Relaxed structures: Tl2SeI4

Films of Tl2SeI4 with (101) faces were cut to different thicknesses. Each has the bulk's composition, and bare surfaces. Indices refer to the conventional cell of the ordered crystal (I4/mmm). The in-plane lattice was held at the bulk's, and all atoms relaxed.

Tl2SeI4 (I4/mmm), relaxed in HSE06:
{"group": "I4/mmm", "cell": {"a": 8.16, "c": 9.174}, "sites": [["I", "8h", 0.2423, 0.2423, 0], ["Se", "2a", 0, 0, 0], ["Tl", "4d", 0, 0.5, 0.25]]}

The (101) surface of Tl2SeI4 (I4/mmm), 5.9 Å film, relaxed in HSE06:
7
Lattice="7.3719 -0.0347 0 -2.8248 6.8093 0 0 0 15.9363" pbc="T T F"
I 2.729 0.696 6.448
I 4.937 3.985 6.448
Tl 6.37 0.638 6.814
Se 2.778 3.049 7.968
Tl -0.814 5.459 9.122
I 0.619 2.112 9.489
I 2.827 5.401 9.489

The (101) surface of Tl2SeI4 (I4/mmm), 5.9 Å film, relaxed in PBEsol:
7
Lattice="7.1074 -0.0002 0 -2.6927 6.5776 0 0 0 15.9363" pbc="T T F"
I 2.626 0.631 6.43
I 4.825 3.908 6.43
Tl 6.152 0.641 6.846
Se 2.692 2.963 7.968
Tl -0.767 5.285 9.09
I 0.56 2.018 9.506
I 2.759 5.295 9.506

The (101) surface of Tl2SeI4 (I4/mmm), 5.9 Å film, relaxed in r2SCAN:
7
Lattice="7.2963 -0.0049 0 -2.7686 6.7506 0 0 0 15.9363" pbc="T T F"
I 2.707 0.672 6.425
I 4.932 3.986 6.425
Tl 6.313 0.655 6.824
Se 2.762 3.038 7.968
Tl -0.789 5.422 9.113
I 0.592 2.091 9.511
I 2.817 5.405 9.511

The (101) surface of Tl2SeI4 (I4/mmm), 11.7 Å film, relaxed in HSE06:
14
Lattice="7.3719 -0.0347 0 -2.8248 6.8093 0 0 0 21.8088" pbc="T T F"
I 2.704 0.714 6.333
I 4.91 4.001 6.333
Tl 6.358 0.646 6.676
Se 2.778 3.048 7.769
I 0.556 2.156 9.336
I 2.762 5.443 9.336
Tl -0.9 5.518 9.319
I 3.232 0.215 12.473
Tl 1.863 3.663 12.489
I 5.572 3.702 12.473
Se -1.816 6.132 14.039
Tl 4.801 1.691 15.133
I 1.083 1.657 15.476
I 3.424 5.144 15.476

The (101) surface of Tl2SeI4 (I4/mmm), 11.7 Å film, relaxed in PBEsol:
14
Lattice="7.1074 -0.0002 0 -2.6927 6.5776 0 0 0 21.8088" pbc="T T F"
I 2.639 0.606 6.446
I 4.854 3.906 6.446
Tl 6.166 0.631 6.776
Se 2.716 2.947 7.909
Tl -0.829 5.326 9.32
I 0.519 2.058 9.447
I 2.707 5.318 9.447
I 3.144 0.254 12.362
I 5.371 3.571 12.362
Tl 1.798 3.563 12.489
Se -1.746 5.942 13.9
Tl 4.604 1.68 15.033
I 1.024 1.706 15.362
I 3.223 4.983 15.362

The (101) surface of Tl2SeI4 (I4/mmm), 11.7 Å film, relaxed in r2SCAN:
14
Lattice="7.2963 -0.0049 0 -2.7686 6.7506 0 0 0 21.8088" pbc="T T F"
I 2.716 0.659 6.357
I 4.947 3.983 6.357
Tl 6.327 0.646 6.695
Se 2.794 3.017 7.822
Tl -0.852 5.464 9.308
I 0.554 2.121 9.383
I 2.775 5.43 9.383
I 3.204 0.249 12.426
I 5.511 3.686 12.426
Tl 1.842 3.656 12.501
Se -1.804 6.103 13.987
Tl 4.728 1.719 15.114
I 1.043 1.711 15.452
I 3.339 5.133 15.452

The (101) surface of Tl2SeI4 (I4/mmm), 17.6 Å film, relaxed in HSE06:
21
Lattice="7.3719 -0.0347 0 -2.8248 6.8093 0 0 0 27.6813" pbc="T T F"
I 2.69 0.727 6.234
I 4.894 4.01 6.234
Tl 6.353 0.649 6.58
Se 2.768 3.055 7.666
I 0.54 2.163 9.24
I 2.75 5.456 9.24
Tl -0.919 5.53 9.25
Tl 1.863 3.663 12.346
I 3.208 0.225 12.369
I 5.554 3.72 12.369
Se -1.815 6.132 13.841
I 1.012 1.699 15.313
Tl 4.703 1.757 15.336
I 3.358 5.194 15.313
I -1.346 3.291 18.441
Tl -2.711 6.733 18.431
I 0.991 6.773 18.441
Se 3.798 2.364 20.015
Tl 0.213 4.77 21.102
I 1.672 1.41 21.448
I 3.876 4.693 21.448

The (101) surface of Tl2SeI4 (I4/mmm), 17.6 Å film, relaxed in PBEsol:
21
Lattice="7.1074 -0.0002 0 -2.6927 6.5776 0 0 0 27.6813" pbc="T T F"
I 2.604 0.625 6.436
I 4.823 3.93 6.436
Tl 6.131 0.655 6.769
Se 2.691 2.964 7.895
I 0.491 2.074 9.44
Tl -0.86 5.348 9.351
I 2.682 5.337 9.44
I 3.155 0.257 12.36
Tl 1.81 3.555 12.421
I 5.372 3.56 12.36
Se -1.723 5.926 13.841
I 0.983 1.715 15.321
Tl 4.545 1.72 15.26
I 3.2 5.018 15.321
I -1.244 3.202 18.241
I 0.981 6.515 18.241
Tl -2.585 6.505 18.331
Se 3.664 2.311 19.786
Tl 0.224 4.62 20.913
I 1.532 1.345 21.245
I 3.751 4.65 21.245

The (101) surface of Tl2SeI4 (I4/mmm), 17.6 Å film, relaxed in r2SCAN:
21
Lattice="7.2963 -0.0049 0 -2.7686 6.7506 0 0 0 27.6813" pbc="T T F"
I 2.706 0.667 6.28
I 4.935 3.989 6.28
Tl 6.317 0.652 6.614
Se 2.785 3.023 7.738
I 0.539 2.128 9.302
I 2.762 5.441 9.302
Tl -0.87 5.476 9.264
I 3.213 0.244 12.354
Tl 1.862 3.642 12.373
I 5.52 3.68 12.354
Se -1.772 6.082 13.841
I 1.001 1.728 15.327
Tl 4.658 1.766 15.308
I 3.307 5.165 15.327
I -1.315 3.285 18.379
Tl -2.675 6.688 18.418
I 0.989 6.718 18.379
Se 3.735 2.385 19.944
Tl 0.203 4.756 21.068
I 1.585 1.419 21.402
I 3.815 4.741 21.402
